Relaxed structures: Mn2FeAl3

In Mn2FeAl3, every Fe atom was replaced by V, Ni, Ru or Os. Each began in the structure of Mn2FeAl3, and the atoms and the lattice relaxed within its symmetry.

Mn2VAl3 (P4/mmm), spin-polarized, relaxed in r2SCAN:
{"group": "P4/mmm", "cell": {"a": 2.695, "c": 11.285}, "sites": [["Al", "1d", 0.5, 0.5, 0.5], ["Al", "2h", 0.5, 0.5, 0.1745], ["Mn", "2g", 0, 0, 0.3373], ["V", "1a", 0, 0, 0]]}

Mn2VAl3 (P4/mmm), spin-polarized, relaxed in HSE06 (doubtful):
{"group": "P4/mmm", "cell": {"a": 2.747, "c": 11.768}, "sites": [["Al", "1d", 0.5, 0.5, 0.5], ["Al", "2h", 0.5, 0.5, 0.1636], ["Mn", "2g", 0, 0, 0.3335], ["V", "1a", 0, 0, 0]]}

Mn2NiAl3 (P4/mmm), spin-polarized, relaxed in HSE06 (doubtful):
{"group": "P4/mmm", "cell": {"a": 2.844, "c": 10.582}, "sites": [["Al", "1d", 0.5, 0.5, 0.5], ["Al", "2h", 0.5, 0.5, 0.1363], ["Mn", "2g", 0, 0, 0.3188], ["Ni", "1a", 0, 0, 0]]}

Mn2OsAl3 (P4/mmm), spin-polarized, relaxed in r2SCAN (doubtful):
{"group": "P4/mmm", "cell": {"a": 3.078, "c": 8.678}, "sites": [["Al", "1d", 0.5, 0.5, 0.5], ["Al", "2h", 0.5, 0.5, 0.1583], ["Mn", "2g", 0, 0, 0.3359], ["Os", "1a", 0, 0, 0]]}

Mn2OsAl3 (P4/mmm), spin-polarized, relaxed in HSE06 (doubtful):
{"group": "P4/mmm", "cell": {"a": 3.084, "c": 9.221}, "sites": [["Al", "1d", 0.5, 0.5, 0.5], ["Al", "2h", 0.5, 0.5, 0.1472], ["Mn", "2g", 0, 0, 0.328], ["Os", "1a", 0, 0, 0]]}
